HfTaV2Ge2 (P4mm)

HfTaV2Ge2 was modelled from TiTaV2Ge2 (P4mm) by replacing Ti by Hf.

Method
r2SCAN: meta-GGA DFT (our DFT code), gave the structure
PBEsol: plane-wave DFT (our DFT code), relaxed for itself

Computing times, on virtual CPUs of a shared AMD EPYC server
Method | k-points | One run
r2SCAN (our DFT code) | 10×10×5 | 62 s on 1 CPU
PBEsol (our DFT code) | 10×10×5 | 37 s on 1 CPU
LAK (VASP) | 10×10×5 | not given
HSE06 (our DFT code) | 8×8×4 | 63 s on 4 CPUs
PBEsol+DMFT (w2dynamics) | 12×12×6 | not given
One run is the wall time to compute the 6-atom cell from scratch, at fixed geometry with those k-points, plus any analysis of its bands, orbitals and charges, which differs between methods. DMFT's k-points and times are for primitive cells, which can have fewer atoms, and one run covers its bands and all the iterations of its loop.

The plasma energy is the unscreened one, from the bands' slopes on the Fermi surface, which was sampled on a fine grid of its own, and not on the k-mesh. It is not the plasmon's energy, which is shifted by transitions between bands. Among metals that have been measured, Drude fits to optical data mostly come within 10% of such values for simple and noble metals. They are up to about 40% lower for transition metals and their compounds, and lower still for strongly correlated ones. The mean over directions is a root mean square, and can be far from the value in any one direction: here the values in the basal plane and along c differ by a factor of up to 1.6. Spin-orbit coupling can matter with Hf and Ta: in tests on metals with 5d elements, it lowered the plasma energy by 5% typically and 17% at most. The resistivity is only the part that phonons cause in a perfect, ordered crystal, by the Boltzmann equation with harmonic phonons and no thermal expansion. In tests, half of 74 compounds measured 1.1 to 2 times r2SCAN's value, or 1.2 to 2.1 times PBEsol's, in part from their defects. A quarter measured more, carbides often several times as much, and a few about a third less than was computed. Spin-orbit coupling is left out, and can matter with Hf or Ta: in tests with Ta, W, Re, Ir and Pt, leaving it out put the resistivity 4 to 36% low. The mean over directions is the inverse of the mean conductivity, and is near a polycrystal's value.

Structure
Tetragonal, P4mm (No. 99), with a = 3.628 Å, c = 7.173 Å
Hf 1a (0, 0, 0.002)
V 2c (0, 1/2, 0.634)
Ge 1a (0, 0, 0.381), 1b (1/2, 1/2, 0.888)
Ta 1b (1/2, 1/2, 0.273)

Properties
Property | Method and value
Formation energy (eV/atom) | r2SCAN gives −0.568, PBEsol gives −0.557
Volume per atom (Å³) | r2SCAN gives 15.73, PBEsol gives 15.45
Resistivity from phonons at 300 K (mean over directions), in μΩ cm | r2SCAN gives 25.3, PBEsol gives 25.1
Drude plasma energy (mean over directions), in eV | r2SCAN gives 3.42, PBEsol gives 3.60

It has no band gap in r2SCAN, and the states at the Fermi level are mainly V d and Ta d. It has none in HSE06 either. Dynamical mean-field theory (PBEsol+DMFT in w2dynamics; U = 4.9 eV and J = 0.64 eV on V d) describes the paramagnet at 600 K. Such results depend on U and J. The paramagnet is a Fermi liquid. It has a mass enhancement of 1.1 and no large unscreened d moment.

Stability
At 0 K, r2SCAN finds no imaginary vibration in a supercell of 192 atoms, though the machine-learned potential PET-OMAD-S finds almost no stiffness against one strain.